Crystal record: PtPdFe3 (I4mm)

PtPdFe3 was modelled from PtPdNi3 (Imm2; itself made from Ni by substitution) by replacing Ni by Fe.

We optimised the atoms and lattice with plane-wave PBEsol in our DFT code, keeping the symmetry. We then ran the hybrid HSE06 (our DFT code) on the result. For comparison we relaxed it with the machine-learned potential MACE-MPA-0.

Computing times, on virtual CPUs of a shared AMD EPYC server
Method | k-points | One run
PBEsol (our DFT code) | 14×14×14 | 1.9 min on 2 CPUs
r2SCAN (VASP) | 14×14×14 | not given
HSE06 (our DFT code) | 11×11×11 | 2.6 min on 16 CPUs
MACE-MPA-0 | n/a | under 1 s on 1 CPU
PBEsol+DMFT (w2dynamics) | 12×12×12 | not given
One run is the wall time to compute the 5-atom cell from scratch, at fixed geometry with those k-points, plus any analysis of its bands, orbitals and charges, which differs between methods. DMFT's k-points and times are for primitive cells, which can have fewer atoms, and one run covers its bands and all the iterations of its loop.

The cell's proportions changed by 53% as it relaxed. HSE06 tends to make a metal's bands too wide and its moments too large, so a GGA is often nearer to measurement. The density of states is a broadened average over interpolated bands, and can be 20% or more from the value at the Fermi level itself. Bulk PtPdFe3 was computed with parallel spins. At its relaxed geometry under PBEsol, the lower of two antiparallel starts ends within 15 meV per magnetic atom, so the true order is left open.

The crystal is tetragonal (I4mm). Its primitive cell in JSON:
{"lattice_angstrom": [[-2.8269, 0.0, 0.0], [0.0, 2.827, 0.0], [1.4134, -1.4135, -8.0149]], "species": ["Fe", "Fe", "Fe", "Pd", "Pt"], "fractional": [[0.987, 0.987, 0.9741], [0.8133, 0.8133, 0.6265], [0.3998, 0.3998, 0.7995], [0.2125, 0.2125, 0.425], [0.5874, 0.5874, 0.1748]]}

Property | PBEsol | HSE06 | MACE-MPA-0
Formation energy (eV/atom) | −0.046 | n/a | −0.091
Spin moment per atom (μB) | 1.72 | 1.93 | n/a
Volume per atom (Å³) | 12.81 | n/a | 13.63
Bulk modulus (GPa) | n/a | n/a | 170
Density of states at E_F (states/eV per atom) | 0.91 | 0.42 | n/a

It has no band gap in PBEsol. It has none in HSE06 either. Dynamical mean-field theory (PBEsol+DMFT in w2dynamics; U = 6.6 eV and J = 0.82 eV on Fe d; U = 5.1 eV and J = 0.7 eV on Pd d) describes the paramagnet at 600 K. Such results depend on U and J. The paramagnet is a bad metal, in which d electrons of Fe scatter too strongly to form quasiparticles, so it has no mass enhancement. It has unscreened d moments of up to 2.4 μB.

At 0 K, MACE-MPA-0 finds no imaginary vibration in a supercell of 80 atoms.